Relaxed structures: Sr2AlBiO6

One point defect at a time was put into Sr2AlBiO6: O vacancy (site 2 of 3); O vacancy (site 3 of 3); Bi vacancy. The perfect cell has 40 atoms. Its lattice was held, and the atoms relaxed.

Sr2AlBiO6 (P21/c), relaxed in HSE06:
{"group": "P2_1/c", "cell": {"a": 5.617, "b": 5.594, "c": 9.691, "beta": 125.3}, "sites": [["Al", "2d", 0.5, 0, 0.5], ["Bi", "2a", 0, 0, 0], ["O", "4e", 0.2051, 0.5058, 0.7592], ["O", "4e", 0.2658, 0.2196, 0.5282], ["O", "4e", 0.3096, 0.7369, 0.5285], ["Sr", "4e", 0.2542, 0.5155, 0.2508]]}

Sr2AlBiO6 (P21/c), relaxed in PBEsol:
{"group": "P2_1/c", "cell": {"a": 5.627, "b": 5.608, "c": 9.71, "beta": 125.24}, "sites": [["Al", "2d", 0.5, 0, 0.5], ["Bi", "2a", 0, 0, 0], ["O", "4e", 0.1989, 0.5093, 0.7612], ["O", "4e", 0.2657, 0.2116, 0.5326], ["O", "4e", 0.3227, 0.7323, 0.5333], ["Sr", "4e", 0.256, 0.5232, 0.2511]]}

A neutral O vacancy (site 2 of 3) in Sr2AlBiO6 (P21/c), 40-atom cell, relaxed in HSE06:
39
Lattice="5.6168 5.5936 -0.0027 -5.6168 5.5936 0.0027 -5.5965 0 7.9116" pbc="T T T"
Al 2.792 2.787 0.007
Bi -5.631 5.622 0.068
O -4.061 4.286 0.216
O 1.547 4.29 0.182
O 1.316 7.17 0.16
O 1.322 1.568 0.299
O -2.511 2.783 1.792
Sr 2.724 5.645 1.877
O -2.512 8.404 1.911
Sr 0.026 2.959 1.951
Sr -2.753 5.599 1.997
O -0.267 5.565 1.994
Sr 0.05 8.406 1.976
O -5.979 5.6 2.151
O 1.524 4.392 3.738
O -4.465 7.078 3.717
O -4.038 4.252 3.781
O 1.113 7.037 3.753
Al -5.393 5.42 3.935
Bi -2.672 2.617 3.972
Al 0.015 5.595 3.955
Bi -2.814 8.405 3.951
O -6.866 4.246 4.22
O -1.15 4.196 4.157
O -1.535 6.831 4.161
O -5.4 5.795 5.767
Sr -5.579 2.657 5.889
Sr -2.73 5.422 5.915
O 0.304 5.623 5.913
Sr -8.439 5.468 6.022
Sr -5.566 8.441 6.006
O -3.102 8.47 6.003
O -3.089 2.83 6.108
O -6.924 4.044 7.609
O -1.569 6.907 7.639
O -7.195 6.919 7.72
Bi -5.614 5.613 7.846
O -6.938 9.647 7.761
Al -2.764 8.376 7.895

A neutral O vacancy (site 2 of 3) in Sr2AlBiO6 (P21/c), 40-atom cell, relaxed in PBEsol:
39
Lattice="5.6275 5.6077 0.0002 -5.6275 5.6077 -0.0002 -5.6031 0 7.9299" pbc="T T T"
Al 2.793 2.796 0.009
Bi -5.643 5.636 0.067
O -4.024 4.311 0.248
O 1.588 4.315 0.234
O 1.302 7.227 0.196
O 1.306 1.607 0.339
O -2.48 2.759 1.796
Sr 2.719 5.706 1.878
O -2.455 8.389 1.899
Sr 0.023 3.006 1.963
O -0.306 5.581 2.016
Sr -2.771 5.658 1.999
Sr 0.07 8.466 1.985
O -6.04 5.566 2.171
O 1.551 4.446 3.714
O -4.509 7.107 3.672
O 1.09 7.078 3.744
O -4.023 4.289 3.754
Al -5.4 5.437 3.943
Bi -2.678 2.62 3.99
Al 0.013 5.612 3.966
Bi -2.815 8.423 3.956
O -1.121 4.177 4.191
O -1.554 6.796 4.208
O -6.847 4.25 4.292
O -5.345 5.847 5.768
Sr -5.605 2.628 5.902
Sr -2.735 5.4 5.932
O 0.346 5.637 5.915
Sr -8.446 5.446 6.03
Sr -5.575 8.443 6.018
O -3.14 8.509 6.031
O -3.145 2.859 6.126
O -6.912 4.011 7.604
O -1.61 6.901 7.616
O -7.248 6.917 7.677
O -6.934 9.632 7.741
Al -8.391 2.789 7.915
Bi -5.622 5.628 7.864

A neutral O vacancy (site 2 of 3) in Sr2AlBiO6 (P21/c), 40-atom cell, relaxed in r2SCAN:
39
Lattice="5.6375 5.6079 -0.0021 -5.6375 5.6079 0.0021 -5.6164 0 7.9335" pbc="T T T"
Al 2.804 2.795 0.006
Bi -5.653 5.637 0.068
O -4.068 4.29 0.22
O 1.56 4.292 0.18
O 1.329 7.195 0.17
O 1.336 1.578 0.303
O -2.52 2.794 1.794
Sr 2.73 5.657 1.883
O -2.513 8.435 1.906
Sr 0.026 2.968 1.954
Sr -2.763 5.613 2.005
O -0.266 5.581 2.011
Sr 0.054 8.429 1.986
O -6.013 5.606 2.168
O 1.516 4.405 3.748
O -4.483 7.084 3.71
O -4.062 4.259 3.794
O 1.124 7.047 3.764
Al -5.414 5.434 3.946
Bi -2.675 2.617 3.982
Al 0.015 5.609 3.967
Bi -2.823 8.426 3.963
O -1.159 4.212 4.166
O -6.89 4.272 4.249
O -1.525 6.842 4.174
O -5.411 5.826 5.773
Sr -5.597 2.666 5.906
Sr -2.744 5.439 5.931
O 0.306 5.636 5.919
Sr -8.471 5.487 6.039
Sr -5.588 8.465 6.019
O -3.119 8.486 6.03
O -3.097 2.83 6.126
O -6.954 4.045 7.628
O -7.229 6.941 7.742
O -1.582 6.931 7.655
O -6.972 9.665 7.772
Bi -5.634 5.629 7.868
Al -2.775 8.398 7.917

A neutral O vacancy (site 3 of 3) in Sr2AlBiO6 (P21/c), 40-atom cell, relaxed in HSE06:
39
Lattice="5.6168 5.5936 -0.0027 -5.6168 5.5936 0.0027 -5.5965 0 7.9116" pbc="T T T"
Al 2.811 2.804 0.006
O 1.303 1.558 0.112
Bi -0.029 5.572 0.074
O -4.046 4.282 0.165
O 1.286 7.154 0.199
O 1.571 4.283 0.324
O -2.532 2.733 1.789
Sr 0.045 2.799 1.898
Sr -2.917 5.704 1.936
O -2.532 8.269 1.908
O -5.868 5.641 1.995
Sr 2.863 5.742 2.004
Sr 0.081 8.568 2.002
O -0.387 5.49 2.154
O 1.394 4.338 3.687
O -4.248 4.415 3.743
O -4.392 7.095 3.782
O 1.353 7.152 3.799
Al 0.182 5.793 3.919
Bi -2.634 2.951 3.96
Al -5.612 5.611 3.966
Bi -2.81 8.371 3.953
O -6.873 4.082 4.123
O -7.028 6.742 4.179
O -1.465 6.728 4.197
O 0.194 5.388 5.75
Sr -5.534 2.82 5.892
Sr -8.376 5.542 5.918
O -5.337 5.573 5.919
Sr -2.874 5.564 6.007
Sr -5.603 8.231 6.025
O -3.111 8.41 6.003
O -3.048 2.897 6.108
O -1.561 6.899 7.611
O -6.913 4.003 7.663
O -7.202 6.875 7.722
Bi -0.002 5.581 7.837
O -6.909 9.583 7.787
Al -8.383 2.808 7.895

A neutral O vacancy (site 3 of 3) in Sr2AlBiO6 (P21/c), 40-atom cell, relaxed in PBEsol:
39
Lattice="5.6275 5.6077 0.0002 -5.6275 5.6077 -0.0002 -5.6031 0 7.9299" pbc="T T T"
Al -2.81 8.419 0.01
O 1.293 1.603 0.138
Bi -0.032 5.587 0.078
O -4.014 4.311 0.205
O 1.277 7.209 0.235
O 1.614 4.311 0.36
O -2.5 2.739 1.789
Sr 0.049 2.835 1.898
Sr -2.933 5.746 1.948
O -2.475 8.269 1.9
O -5.91 5.651 2.014
Sr 2.862 5.792 2.011
Sr 0.093 8.627 2.013
O -0.443 5.475 2.178
O 1.423 4.383 3.645
O -4.223 4.462 3.733
O -4.455 7.147 3.76
O 1.32 7.195 3.779
Al 0.177 5.803 3.923
Bi -2.634 2.958 3.97
Al -5.624 5.628 3.977
Bi -2.809 8.389 3.963
O -6.83 4.07 4.163
O -7.072 6.728 4.211
O -1.479 6.703 4.256
O 0.248 5.364 5.749
Sr -5.536 2.799 5.903
Sr -8.385 5.505 5.93
O -5.311 5.597 5.92
Sr -2.875 5.551 6.033
Sr -5.625 8.225 6.037
O -3.161 8.442 6.033
O -3.077 2.93 6.124
O -6.908 3.981 7.634
O -1.59 6.908 7.607
O -7.252 6.878 7.694
O -6.895 9.567 7.78
Al -8.395 2.816 7.91
Bi 0.004 5.596 7.857

A neutral O vacancy (site 3 of 3) in Sr2AlBiO6 (P21/c), 40-atom cell, relaxed in r2SCAN:
39
Lattice="5.6375 5.6079 -0.0021 -5.6375 5.6079 0.0021 -5.6164 0 7.9335" pbc="T T T"
Al 2.821 2.812 0.007
O 1.318 1.568 0.114
Bi -0.03 5.586 0.074
O -4.056 4.284 0.175
O 1.306 7.176 0.203
O 1.584 4.286 0.329
O -2.54 2.746 1.792
Sr 0.042 2.804 1.905
Sr -2.932 5.718 1.941
O -2.528 8.288 1.905
O -5.89 5.658 2.011
Sr 2.874 5.755 2.011
Sr 0.08 8.583 2.008
O -0.402 5.514 2.17
O 1.381 4.345 3.679
O -4.273 4.419 3.754
O -4.407 7.097 3.786
O 1.364 7.159 3.81
Al 0.183 5.805 3.93
Bi -2.64 2.967 3.971
Al -5.632 5.625 3.977
Bi -2.82 8.392 3.965
O -6.898 4.112 4.137
O -1.455 6.744 4.229
O -7.043 6.77 4.19
O 0.205 5.381 5.756
Sr -5.554 2.827 5.904
Sr -8.408 5.56 5.932
O -5.354 5.585 5.924
Sr -2.883 5.581 6.032
Sr -5.627 8.255 6.037
O -3.132 8.434 6.029
O -3.06 2.905 6.126
O -1.568 6.931 7.633
O -6.949 4.011 7.675
O -7.233 6.904 7.732
O -6.942 9.604 7.807
Al -8.415 2.817 7.916
Bi -0.001 5.596 7.86

A neutral Bi vacancy in Sr2AlBiO6 (P21/c), 40-atom cell, spin-polarized, relaxed in HSE06:
{"group": "P-1", "cell": {"a": 7.927, "b": 7.927, "c": 9.687, "alpha": 113.97, "beta": 114.12, "gamma": 90.24}, "sites": [["Al", "1b", 0, 0, 0.5], ["Al", "1h", 0.5, 0.5, 0.5], ["Al", "2i", 0.2569, 0.7626, 0.0169], ["Bi", "1f", 0.5, 0, 0.5], ["Bi", "2i", 0.25, 0.2397, 0.9878], ["O", "2i", 0.0032, 0.1987, 0.4468], ["O", "2i", 0.0115, 0.2873, 0.0208], ["O", "2i", 0.0862, 0.1448, 0.7291], ["O", "2i", 0.1659, 0.5895, 0.79], ["O", "2i", 0.2038, 0.9687, 0.9659], ["O", "2i", 0.2625, 0.508, 0.475], ["O", "2i", 0.2655, 0.9914, 0.539], ["O", "2i", 0.2894, 0.5169, 0.0102], ["O", "2i", 0.3256, 0.8839, 0.2436], ["O", "2i", 0.4066, 0.3589, 0.2458], ["O", "2i", 0.4838, 0.1883, 0.9482], ["O", "2i", 0.4846, 0.2695, 0.5145], ["Sr", "2i", 0.1263, 0.6191, 0.2523], ["Sr", "2i", 0.1398, 0.1554, 0.251], ["Sr", "2i", 0.3416, 0.8314, 0.7339], ["Sr", "2i", 0.3692, 0.3628, 0.7396]]}

A neutral Bi vacancy in Sr2AlBiO6 (P21/c), 40-atom cell, spin-polarized, relaxed in PBEsol:
{"group": "P-1", "cell": {"a": 7.944, "b": 7.944, "c": 9.71, "alpha": 65.87, "beta": 65.87, "gamma": 89.8}, "sites": [["Al", "1b", 0, 0, 0.5], ["Al", "1h", 0.5, 0.5, 0.5], ["Al", "2i", 0.2647, 0.7611, 0.9809], ["Bi", "1f", 0.5, 0, 0.5], ["Bi", "2i", 0.2608, 0.2622, 0.9928], ["O", "2i", 0.0067, 0.2106, 0.5306], ["O", "2i", 0.0205, 0.7174, 0.9845], ["O", "2i", 0.0925, 0.6252, 0.205], ["O", "2i", 0.1403, 0.1669, 0.2527], ["O", "2i", 0.2051, 0.9873, 0.0281], ["O", "2i", 0.2281, 0.9656, 0.5182], ["O", "2i", 0.2928, 0.5535, 0.4624], ["O", "2i", 0.3223, 0.5425, 0.9413], ["O", "2i", 0.3547, 0.3549, 0.7324], ["O", "2i", 0.3838, 0.9288, 0.7567], ["O", "2i", 0.4666, 0.7683, 0.0344], ["O", "2i", 0.4864, 0.2768, 0.4596], ["Sr", "2i", 0.1226, 0.1349, 0.7443], ["Sr", "2i", 0.1419, 0.6232, 0.7324], ["Sr", "2i", 0.3234, 0.4063, 0.2723], ["Sr", "2i", 0.341, 0.8794, 0.2569]]}

A neutral Bi vacancy in Sr2AlBiO6 (P21/c), 40-atom cell, spin-polarized, relaxed in r2SCAN:
{"group": "P-1", "cell": {"a": 7.952, "b": 7.952, "c": 9.714, "alpha": 113.94, "beta": 114.11, "gamma": 90.3}, "sites": [["Al", "1b", 0, 0, 0.5], ["Al", "1h", 0.5, 0.5, 0.5], ["Al", "2i", 0.2568, 0.7622, 0.0168], ["Bi", "1f", 0.5, 0, 0.5], ["Bi", "2i", 0.2517, 0.2396, 0.9901], ["O", "2i", 0.0065, 0.2023, 0.4531], ["O", "2i", 0.0121, 0.2898, 0.0232], ["O", "2i", 0.0835, 0.1391, 0.7293], ["O", "2i", 0.1663, 0.5916, 0.7903], ["O", "2i", 0.2033, 0.9685, 0.9686], ["O", "2i", 0.2615, 0.5055, 0.4741], ["O", "2i", 0.2647, 0.9924, 0.5401], ["O", "2i", 0.2908, 0.517, 0.009], ["O", "2i", 0.3225, 0.8806, 0.2428], ["O", "2i", 0.4109, 0.3631, 0.2491], ["O", "2i", 0.4845, 0.1856, 0.9467], ["O", "2i", 0.4856, 0.2696, 0.5128], ["Sr", "2i", 0.1241, 0.6199, 0.2546], ["Sr", "2i", 0.1373, 0.1546, 0.2527], ["Sr", "2i", 0.3365, 0.8292, 0.7323], ["Sr", "2i", 0.3651, 0.3622, 0.7363]]}
